Relaxed structures: MgZn2O3

In MgZn2O3, one Mg atom in 6 (site 2 of 2) was replaced by Li, Cu or La. All runs used one cell of 36 atoms, in which the atoms and the lattice relaxed.

MgZn2O3 (Cm), relaxed in LDA (VASP):
{"group": "Cm", "cell": {"a": 11.645, "b": 3.222, "c": 7.565, "beta": 104.47}, "sites": [["Mg", "2a", 0.1092, 0.5, 0.7242], ["Mg", "2a", 0.2225, 0, 0.4469], ["O", "2a", 0.0164, 0, 0.6506], ["O", "2a", 0.072, 0, 0.2613], ["O", "2a", 0.184, 0.5, 0.9851], ["O", "2a", 0.2352, 0.5, 0.5946], ["O", "2a", 0.3491, 0, 0.319], ["O", "2a", 0.4055, 0, 0.9263], ["Zn", "2a", 0.0561, 0.5, 0.1119], ["Zn", "2a", 0.2792, 0, 0.0569], ["Zn", "2a", 0.387, 0.5, 0.7747], ["Zn", "2a", 0.4445, 0.5, 0.3877]]}

Li substituting for Mg (site 2 of 2) in MgZn2O3 (Cm), 1 in 6, relaxed in LDA (VASP):
36
Lattice="-5.8227 4.7906 -0.0076 5.8227 4.7906 0.0076 1.9048 0 -7.3192" pbc="T T T"
Zn 5.036 3.194 -6.866
Zn -0.769 4.798 -6.909
Zn 5.054 6.38 -6.902
Zn 2.349 1.613 -6.482
Zn 2.349 4.774 -6.482
Zn 2.335 7.984 -6.496
O 2.245 3.194 -5.409
O -3.59 4.793 -5.41
O 2.232 6.386 -5.402
O -0.451 1.604 -4.997
O -0.451 4.783 -4.997
O -0.453 7.984 -4.997
Zn 0.565 3.194 -4.476
Zn 6.314 4.772 -4.462
Zn 0.491 6.406 -4.469
Mg -2.172 4.82 -4.057
Li 3.665 3.194 -4.03
Mg 3.651 6.358 -4.049
O -2.309 3.194 -2.982
O 3.523 4.795 -2.95
O -2.3 6.383 -2.958
O 0.818 3.194 -2.55
O -4.967 4.797 -2.561
O 0.855 6.381 -2.554
Mg 1.825 1.617 -2.046
Mg 1.825 4.771 -2.046
Mg 1.808 7.984 -2.027
Zn -0.903 3.194 -1.654
Zn 4.924 4.774 -1.677
Zn -0.899 6.404 -1.685
O -0.957 1.589 -0.528
O -0.957 4.799 -0.528
O -0.966 7.984 -0.523
O -3.659 3.194 -0.11
O 2.159 4.79 -0.11
O -3.664 6.388 -0.117

Cu substituting for Mg (site 2 of 2) in MgZn2O3 (Cm), 1 in 6, spin-polarized, relaxed in LDA (VASP):
36
Lattice="-5.831 4.8248 -0.0027 5.831 4.8248 0.0027 1.9136 0 -7.3121" pbc="T T T"
Zn 5.052 3.217 -6.888
Zn -0.768 4.827 -6.904
Zn 5.063 6.431 -6.902
Zn 2.362 1.607 -6.488
Zn 2.362 4.826 -6.488
Zn 2.355 8.041 -6.5
O 2.255 3.217 -5.393
O -3.587 4.823 -5.404
O 2.244 6.435 -5.401
O -0.45 1.612 -4.985
O -0.45 4.821 -4.985
O -0.461 8.041 -4.975
Zn 0.531 3.217 -4.466
Zn 6.349 4.824 -4.472
Zn 0.518 6.433 -4.474
Mg -2.171 4.83 -4.064
Mg 3.66 6.428 -4.061
Cu 3.646 3.217 -4.023
O -2.312 3.217 -2.979
O -2.308 6.412 -2.952
O 3.523 4.846 -2.949
O -4.97 4.827 -2.555
O 0.86 6.43 -2.553
O 0.837 3.217 -2.545
Mg 1.802 1.619 -2.025
Mg 1.802 4.814 -2.025
Mg 1.81 8.041 -2.028
Zn -0.877 6.44 -1.651
Zn -0.899 3.217 -1.647
Zn 4.954 4.818 -1.648
O -0.958 1.606 -0.534
O -0.958 4.827 -0.534
O -0.972 8.041 -0.533
O -3.659 3.217 -0.115
O 2.169 4.824 -0.109
O -3.662 6.434 -0.112

La substituting for Mg (site 2 of 2) in MgZn2O3 (Cm), 1 in 6, relaxed in LDA (VASP):
36
Lattice="-5.8953 4.9154 0.0075 5.8953 4.9154 -0.0075 1.9476 0 -7.4149" pbc="T T T"
Zn 5.184 3.277 -7.115
Zn -0.784 4.904 -6.98
Zn 5.111 6.566 -6.987
Zn 2.367 1.605 -6.641
Zn 2.367 4.949 -6.641
Zn 2.39 8.192 -6.583
O 2.075 3.277 -5.635
O -3.544 4.937 -5.483
O 2.351 6.532 -5.49
O -0.155 8.192 -5.208
O -0.477 1.608 -5.027
O -0.477 4.946 -5.027
Zn 6.537 4.978 -4.571
Zn 0.641 6.491 -4.563
Zn 0.438 3.277 -4.536
La 3.751 3.277 -4.145
Mg -2.188 4.841 -4.076
Mg 3.707 6.628 -4.083
O -2.345 3.277 -2.965
O 3.502 5.105 -2.873
O -2.393 6.365 -2.866
O 0.933 3.277 -2.607
O -5.066 4.894 -2.595
O 0.829 6.575 -2.603
Mg 1.751 1.588 -1.979
Mg 1.751 4.966 -1.979
Mg 1.804 8.192 -2.034
Zn -0.884 3.277 -1.663
Zn 5.019 4.961 -1.622
Zn -0.877 6.508 -1.615
O -0.996 1.66 -0.55
O -0.996 4.894 -0.55
O -0.93 8.192 -0.608
O -3.705 3.277 -0.097
O 2.197 4.906 -0.072
O -3.699 6.563 -0.064
